Computed properties of Tl2FBr (P4/mmm)

Tl2FBr was modelled from Tl2ClBr (R-3m; itself made from NaCl by substitution) by rearranging the Cl and Br atoms into a pattern of space group P4/mmm, then replacing Cl by F.

Structure relaxed by PBEsol in the program GPAW. Also run on that structure: the hybrid HSEsol (VASP). Relaxed separately: the machine-learned potential SevenNet-0.

Computing times, on virtual CPUs of a shared server
Method | k-points | One run
PBEsol (GPAW) | 6×6×4 | 79 s on 2 CPUs
r2SCAN+rVV10 (VASP) | 6×6×4 | not given
HSEsol (VASP) | 4×4×3 | not given
SevenNet-0 | n/a | under 1 s on 1 CPU
One run is the wall time to compute the 4-atom cell from scratch, at fixed geometry with those k-points, plus any analysis of its bands, orbitals and charges, which differs between methods.

A machine-learned potential finds that this structure, once disturbed, distorts and gains at least 119 meV per atom. The HSEsol k-mesh misses a band edge, which was reached by a step of 0.33 eV along the PBEsol bands. Spin-orbit coupling is left out of the properties listed below, though the crystal holds Tl. The formation energy's elemental references include the Br2 molecule.

The crystal is tetragonal (P4/mmm). Its primitive cell in JSON:
{"lattice_angstrom": [[4.3856, -0.0019, 0.0053], [-0.0032, 2.532, 3.5808], [-0.0065, -5.0941, 3.602]], "species": ["F", "Br", "Tl", "Tl"], "fractional": [[0.0, 0.0, 0.0], [0.5, 0.5, 0.5], [0.0, 0.0, 0.5], [0.5, 0.5, 0.0]]}

Property | Method and value
Band gap (eV) | PBEsol gives 1.16, HSEsol gives 1.93
Formation energy (eV/atom) | PBEsol gives −1.074, SevenNet-0 gives −1.218
Volume per atom (Å³) | PBEsol gives 30.00, SevenNet-0 gives 31.55
Bulk modulus (GPa) | PBEsol gives 24, SevenNet-0 gives 20
Harmonic-mean electron mass (m_e) | PBEsol gives 0.401
Harmonic-mean hole mass (m_e) | PBEsol gives 0.30

In PBEsol the gap is direct; the valence edge is mainly Br p and Tl s; the conduction edge is mainly Tl p.

At 0 K, PBEsol finds it unstable, with imaginary vibration at the zone centre (down to 117i cm⁻¹).